Relaxed structures: CdHgSSe

The Cd and Hg atoms of CdHgSSe were arranged in different patterns on the sites that they share. All patterns used one cell of 16 atoms with 8 of these sites, and the atoms and the lattice relaxed.

CdHgSSe (Pmm2), relaxed in LDA (SIESTA):
{"group": "Pmm2", "cell": {"a": 4.204, "b": 4.226, "c": 5.948}, "sites": [["Cd", "1b", 0, 0.5, 0.7639], ["Hg", "1c", 0.5, 0, 0.2348], ["S", "1d", 0.5, 0.5, 0.9967], ["Se", "1a", 0, 0, 0.5047]]}

CdHgSSe (P2221), relaxed in r2SCAN (VASP):
{"group": "P222_1", "cell": {"a": 6.019, "b": 6.046, "c": 6.046}, "sites": [["Cd", "2d", 0.5, 0.2352, 0.25], ["Hg", "2c", 0, 0.2412, 0.75], ["S", "2a", 0.2519, 0, 0], ["Se", "2b", 0.2551, 0.5, 0.5]]}

CdHgSSe (P2221), relaxed in PBEsol (VASP):
{"group": "P222_1", "cell": {"a": 5.974, "b": 6.004, "c": 5.989}, "sites": [["Cd", "2c", 0, 0.265, 0.25], ["Hg", "2d", 0.5, 0.2595, 0.75], ["S", "2b", 0.2486, 0.5, 0], ["Se", "2a", 0.2451, 0, 0.5]]}

CdHgSSe (P2221), relaxed in LDA (SIESTA):
{"group": "P222_1", "cell": {"a": 5.933, "b": 5.975, "c": 5.962}, "sites": [["Cd", "2c", 0, 0.2636, 0.25], ["Hg", "2d", 0.5, 0.2647, 0.75], ["S", "2b", 0.2453, 0.5, 0], ["Se", "2a", 0.2467, 0, 0.5]]}

CdHgSSe (Ima2), relaxed in PBEsol (VASP):
{"group": "Ima2", "cell": {"a": 8.465, "b": 8.457, "c": 12.001}, "sites": [["Cd", "4a", 0, 0, 0.3798], ["Cd", "4b", 0.25, 0.7493, 0.1153], ["Hg", "4a", 0, 0, 0.8785], ["Hg", "4b", 0.25, 0.2498, 0.6184], ["S", "4b", 0.25, 0.5006, 0.997], ["S", "4b", 0.25, 0.5006, 0.4983], ["Se", "8c", 0.0026, 0.7483, 0.7477]]}

CdHgSSe (Ima2), relaxed in LDA (SIESTA):
{"group": "Ima2", "cell": {"a": 8.415, "b": 8.411, "c": 11.95}, "sites": [["Cd", "4a", 0, 0, 0.8794], ["Cd", "4b", 0.25, 0.2492, 0.1162], ["Hg", "4a", 0, 0, 0.3807], ["Hg", "4b", 0.25, 0.7483, 0.6153], ["S", "4b", 0.25, 0.0018, 0.4994], ["S", "4b", 0.25, 0.0028, 0.9961], ["Se", "8c", 0.0016, 0.2488, 0.7478]]}

CdHgSSe (I-4m2), relaxed in PBEsol (VASP):
{"group": "I-4m2", "cell": {"a": 8.464, "c": 11.995}, "sites": [["Cd", "8i", 0, 0.2495, 0.8819], ["Hg", "8i", 0, 0.2504, 0.3806], ["S", "2a", 0, 0, 0], ["S", "2b", 0, 0, 0.5], ["S", "4f", 0, 0.5, 0.5012], ["Se", "8h", 0.2482, 0.2518, 0.75]]}

CdHgSSe (I-4m2), relaxed in LDA (SIESTA):
{"group": "I-4m2", "cell": {"a": 8.415, "c": 11.946}, "sites": [["Cd", "8i", 0, 0.2512, 0.1316], ["Hg", "8i", 0, 0.2487, 0.6327], ["S", "2c", 0, 0.5, 0.25], ["S", "2d", 0, 0.5, 0.75], ["S", "4e", 0, 0, 0.2466], ["Se", "8g", 0.2489, 0.2489, 0]]}
